Relaxed structures: NbRh

A uniaxial stress strained NbRh along [010]. Positive strain is tensile. The atoms and the rest of the lattice relaxed, so that the only stress is the imposed one.

NbRh (Pmma), -2% uniaxial strain along [010], relaxed in r2SCAN (VASP):
{"group": "Pmma", "cell": {"a": 4.612, "b": 2.756, "c": 4.905}, "sites": [["Nb", "2e", 0.25, 0, 0.8024], ["Rh", "2f", 0.25, 0.5, 0.3116]]}

NbRh (Pmma), -2% uniaxial strain along [010], relaxed in PBEsol (VASP):
{"group": "Pmma", "cell": {"a": 4.557, "b": 2.743, "c": 4.874}, "sites": [["Nb", "2e", 0.25, 0, 0.8067], ["Rh", "2f", 0.25, 0.5, 0.3139]]}

NbRh (Pmma), -1% uniaxial strain along [010], relaxed in r2SCAN (VASP):
{"group": "Pmma", "cell": {"a": 4.595, "b": 2.784, "c": 4.896}, "sites": [["Nb", "2e", 0.25, 0, 0.8017], ["Rh", "2f", 0.25, 0.5, 0.3114]]}

NbRh (Pmma), -1% uniaxial strain along [010], relaxed in PBEsol (VASP):
{"group": "Pmma", "cell": {"a": 4.542, "b": 2.771, "c": 4.865}, "sites": [["Nb", "2e", 0.25, 0, 0.8058], ["Rh", "2f", 0.25, 0.5, 0.3134]]}

NbRh (Pmma), +1% uniaxial strain along [010], relaxed in r2SCAN (VASP):
{"group": "Pmma", "cell": {"a": 4.557, "b": 2.84, "c": 4.881}, "sites": [["Nb", "2e", 0.25, 0, 0.8002], ["Rh", "2f", 0.25, 0.5, 0.3111]]}

NbRh (Pmma), +1% uniaxial strain along [010], relaxed in PBEsol (VASP):
{"group": "Pmma", "cell": {"a": 4.504, "b": 2.827, "c": 4.849}, "sites": [["Nb", "2e", 0.25, 0, 0.8041], ["Rh", "2f", 0.25, 0.5, 0.3128]]}

NbRh (Pmma), +2% uniaxial strain along [010], relaxed in r2SCAN (VASP):
{"group": "Pmma", "cell": {"a": 4.532, "b": 2.868, "c": 4.876}, "sites": [["Nb", "2e", 0.25, 0, 0.7999], ["Rh", "2f", 0.25, 0.5, 0.3112]]}

NbRh (Pmma), +2% uniaxial strain along [010], relaxed in PBEsol (VASP):
{"group": "Pmma", "cell": {"a": 4.482, "b": 2.855, "c": 4.843}, "sites": [["Nb", "2e", 0.25, 0, 0.8038], ["Rh", "2f", 0.25, 0.5, 0.3128]]}

NbRh (Pmma), +2% uniaxial strain along [010], other dimensions held, relaxed in r2SCAN (VASP):
{"group": "Pmma", "cell": {"a": 4.578, "b": 2.868, "c": 4.888}, "sites": [["Nb", "2e", 0.25, 0, 0.7987], ["Rh", "2f", 0.25, 0.5, 0.3105]]}

NbRh (Pmma), +2% uniaxial strain along [010], other dimensions held, relaxed in PBEsol (VASP):
{"group": "Pmma", "cell": {"a": 4.525, "b": 2.855, "c": 4.856}, "sites": [["Nb", "2e", 0.25, 0, 0.8027], ["Rh", "2f", 0.25, 0.5, 0.3121]]}
